Cubic MgLiAl from first principles

This crystal was modelled from MgCuSn (F-43m) by replacing Cu by Li, then replacing Sn by Bi, then replacing Bi by Al.

Method
PBE: plane-wave DFT (VASP), gave the structure
PET-OMat-S: machine-learned potential, relaxed for itself

Computing times, on virtual CPUs of a shared server
Method | k-points | One run
PBE (VASP) | 9×9×9 | not given
r2SCAN (GPAW) | 9×9×9 | 91 s on 2 CPUs
PET-OMat-S | n/a | under 1 s on 1 CPU
One run is the wall time to compute the 3-atom cell from scratch, at fixed geometry with those k-points, plus any analysis of its bands, orbitals and charges, which differs between methods.

A machine-learned potential finds that this structure, once disturbed, distorts and gains at least 295 meV per atom. The density of states is a broadened average over interpolated bands, and can be 20% or more from the value at the Fermi level itself. The Fermi velocity is from interpolated bands, which at times puts it 10 to 20% too low.

Structure
The crystal is cubic (F-43m). Its primitive cell in extended XYZ format, in Å:
3
Lattice="0 3.1477 3.1477 3.1477 0 3.1477 3.1477 3.1477 0" pbc="T T T"
Mg 1.574 1.574 1.574
Li 0 0 0
Al 4.722 4.722 4.722

Properties
Property | PBE | PET-OMat-S
Formation energy (eV/atom) | 0.217 | 0.225
Volume per atom (Å³) | 20.79 | 20.72
Bulk modulus (GPa) | 32 | n/a
Density of states at E_F (states/eV per atom) | 0.50 | n/a
Shear modulus (GPa) | 6 | n/a
Debye temperature from elasticity (K) | 232 | n/a
Highest phonon at Γ (cm⁻¹) | 392 | 389
Mean Fermi velocity (10⁵ m/s) | 8.9 | n/a

It has no band gap in PBE.

Stability
At 0 K, PBE finds no imaginary vibration at the zone centre, though PET-OMat-S finds almost no stiffness against one strain. In PBE it is unstable against its elements.